Relaxed structures: MnSi

Biaxial strain was applied to MnSi in the (001) plane. Positive strain is tensile. The atoms and the rest of the lattice relaxed, so that the only stress is the imposed one.

MnSi (P213), +0.75% biaxial strain in the (001) plane, spin-polarized, relaxed in r2SCAN:
{"group": "P2_12_12_1", "cell": {"a": 4.537, "b": 4.591, "c": 4.591}, "sites": [["Mn", "4a", 0.1109, 0.1123, 0.1103], ["Si", "4a", 0.0951, 0.5958, 0.9053]]}

MnSi (P213), +0.75% biaxial strain in the (001) plane, spin-polarized, relaxed in PBEsol:
{"group": "P2_12_12_1", "cell": {"a": 4.452, "b": 4.504, "c": 4.504}, "sites": [["Mn", "4a", 0.1129, 0.1139, 0.113], ["Si", "4a", 0.0953, 0.5957, 0.9053]]}

MnSi (P213), +1.5% biaxial strain in the (001) plane, spin-polarized, relaxed in r2SCAN:
{"group": "P2_12_12_1", "cell": {"a": 4.519, "b": 4.625, "c": 4.625}, "sites": [["Mn", "4a", 0.1109, 0.1136, 0.1097], ["Si", "4a", 0.0949, 0.5961, 0.9059]]}

MnSi (P213), +1.5% biaxial strain in the (001) plane, spin-polarized, relaxed in PBEsol:
{"group": "P2_12_12_1", "cell": {"a": 4.434, "b": 4.538, "c": 4.538}, "sites": [["Mn", "4a", 0.1128, 0.1148, 0.1132], ["Si", "4a", 0.0952, 0.596, 0.9059]]}

MnSi (P213), +2.25% biaxial strain in the (001) plane, spin-polarized, relaxed in r2SCAN:
{"group": "P2_12_12_1", "cell": {"a": 4.502, "b": 4.659, "c": 4.659}, "sites": [["Mn", "4a", 0.1109, 0.1149, 0.1092], ["Si", "4a", 0.0947, 0.5964, 0.9063]]}

MnSi (P213), +2.25% biaxial strain in the (001) plane, spin-polarized, relaxed in PBEsol:
{"group": "P2_12_12_1", "cell": {"a": 4.416, "b": 4.571, "c": 4.571}, "sites": [["Mn", "4a", 0.1127, 0.1158, 0.1134], ["Si", "4a", 0.0951, 0.5963, 0.9064]]}

MnSi (P213), +2.25% biaxial strain in the (001) plane, spin-polarized, relaxed in HSE06 (doubtful):
{"group": "P2_12_12_1", "cell": {"a": 4.627, "b": 4.757, "c": 4.757}, "sites": [["Mn", "4a", 0.1088, 0.1142, 0.1051], ["Si", "4a", 0.0936, 0.5976, 0.9078]]}

MnSi (P213), +2.25% biaxial strain in the (001) plane, other dimensions held, spin-polarized, relaxed in r2SCAN:
{"group": "P2_12_12_1", "cell": {"a": 4.556, "b": 4.659, "c": 4.659}, "sites": [["Mn", "4a", 0.1116, 0.1141, 0.1104], ["Si", "4a", 0.0947, 0.5956, 0.906]]}

MnSi (P213), +2.25% biaxial strain in the (001) plane, other dimensions held, spin-polarized, relaxed in PBEsol:
{"group": "P2_12_12_1", "cell": {"a": 4.471, "b": 4.571, "c": 4.571}, "sites": [["Mn", "4a", 0.1136, 0.1154, 0.114], ["Si", "4a", 0.0951, 0.5953, 0.906]]}
